Relaxed structures: Au2Cu

Films of Au2Cu with (001) faces were cut to different thicknesses. Each has the bulk's composition, and bare surfaces. The in-plane lattice was held at the bulk's, and all atoms relaxed.

The (001) surface of Au2Cu (I4/mmm), 5.7 Å film, relaxed in r2SCAN:
3
Lattice="2.8387 0 0 0 2.8387 0 0 0 16.5552" pbc="T T F"
Au 0 0 6.525
Cu 1.419 1.419 8.278
Au 0 0 10.03

The (001) surface of Au2Cu (I4/mmm), 5.7 Å film, relaxed in PBEsol:
3
Lattice="2.8195 0 0 0 2.8195 0 0 0 16.5552" pbc="T T F"
Au 0 0 6.536
Cu 1.41 1.41 8.278
Au 0 0 10.019

The (001) surface of Au2Cu (I4/mmm), 11.4 Å film, relaxed in r2SCAN:
6
Lattice="2.8387 0 0 0 2.8387 0 0 0 22.2752" pbc="T T F"
Au 0 0 6.474
Cu 1.419 1.419 8.225
Au 0 0 10.026
Au 1.419 1.419 12.249
Cu 0 0 14.05
Au 1.419 1.419 15.801

The (001) surface of Au2Cu (I4/mmm), 11.4 Å film, relaxed in PBEsol:
6
Lattice="2.8195 0 0 0 2.8195 0 0 0 22.2752" pbc="T T F"
Au 0 0 6.523
Cu 1.41 1.41 8.263
Au 0 0 10.051
Au 1.41 1.41 12.224
Cu 0 0 14.012
Au 1.41 1.41 15.752

The (001) surface of Au2Cu (I4/mmm), 17.2 Å film, relaxed in r2SCAN:
9
Lattice="2.8387 0 0 0 2.8387 0 0 0 27.9952" pbc="T T F"
Au 0 0 6.435
Cu 1.419 1.419 8.184
Au 0 0 9.985
Au 1.419 1.419 12.21
Cu 0 0 13.998
Au 1.419 1.419 15.786
Au 0 0 18.01
Cu 1.419 1.419 19.811
Au 0 0 21.56

The (001) surface of Au2Cu (I4/mmm), 17.2 Å film, relaxed in PBEsol:
9
Lattice="2.8195 0 0 0 2.8195 0 0 0 27.9952" pbc="T T F"
Au 0 0 6.53
Cu 1.41 1.41 8.266
Au 0 0 10.056
Au 1.41 1.41 12.223
Cu 0 0 13.998
Au 1.41 1.41 15.772
Au 0 0 17.94
Cu 1.41 1.41 19.729
Au 0 0 21.465

The (001) surface of Au2Cu (I4/mmm), 22.9 Å film, relaxed in r2SCAN:
12
Lattice="2.8387 0 0 0 2.8387 0 0 0 33.7152" pbc="T T F"
Au 0 0 6.422
Cu 1.419 1.419 8.167
Au 0 0 9.963
Au 1.419 1.419 12.178
Cu 0 0 13.965
Au 1.419 1.419 15.752
Au 0 0 17.963
Cu 1.419 1.419 19.75
Au 0 0 21.537
Au 1.419 1.419 23.752
Cu 0 0 25.549
Au 1.419 1.419 27.293

The (001) surface of Au2Cu (I4/mmm), 22.9 Å film, relaxed in PBEsol:
12
Lattice="2.8195 0 0 0 2.8195 0 0 0 33.7152" pbc="T T F"
Au 0 0 6.548
Cu 1.41 1.41 8.28
Au 0 0 10.066
Au 1.41 1.41 12.228
Cu 0 0 14.003
Au 1.41 1.41 15.778
Au 0 0 17.937
Cu 1.41 1.41 19.712
Au 0 0 21.488
Au 1.41 1.41 23.65
Cu 0 0 25.435
Au 1.41 1.41 27.167
